Computed properties of TaNb5C6 (R32)

This crystal was modelled from TaNb5N6 (R3; itself made from NbN by substitution) by replacing N by C.

Method
The geometry is from r2SCAN (VASP, 520 eV cutoff) under symmetry constraints. Values from PBEsol (VASP) and the machine-learned potential PET-OMat-S follow a separate relaxation.

Computing times, on virtual CPUs of a shared Intel Xeon server
Method | k-points | One run
r2SCAN (VASP) | 7×7×7 | 3.1 min on 4 CPUs
PBEsol (VASP) | 7×7×7 | 2.5 min on 2 CPUs
PET-OMat-S | n/a | under 1 s on 1 CPU
One run is the wall time to compute the 12-atom cell from scratch, at fixed geometry with those k-points, plus any analysis of its bands, orbitals and charges, which differs between methods.

The cell's proportions changed by 59% as it relaxed. The formation energy's elemental references include diamond-cubic C. The density of states is a broadened average over interpolated bands, and can be 20% or more from the value at the Fermi level itself.

Structure
The crystal is trigonal (R32). Its primitive cell in POSCAR format:
TaNb5C6
1.0
3.204 1.8498 4.4369
-3.204 1.8498 4.4369
0 -3.6996 4.4369
C Nb Ta
6 5 1
Direct
0.4818 0.4818 0.4818
0.9793 0.3157 0.6475
0.1475 0.1475 0.1475
0.6475 0.9793 0.3157
0.8132 0.8132 0.8132
0.3157 0.6475 0.9793
0.3146 0.3146 0.3146
0.8146 0.1475 0.4804
0.9804 0.9804 0.9804
0.4804 0.8146 0.1475
0.1475 0.4804 0.8146
0.6475 0.6475 0.6475

Properties
Formation energy (eV/atom): r2SCAN gives −0.586, PBEsol gives −0.444, PET-OMat-S gives −0.392
Volume per atom (Å³): r2SCAN gives 13.15, PBEsol gives 12.91, PET-OMat-S gives 13.39
Bulk modulus (GPa): PET-OMat-S gives 219
Density of states within 0.4 eV of E_F (states/eV per atom): r2SCAN gives 0.41, PBEsol gives 0.42

It has no band gap in r2SCAN, and the states at the Fermi level are mainly Nb d.

Stability
At 0 K, PET-OMat-S finds no imaginary vibration at the zone centre.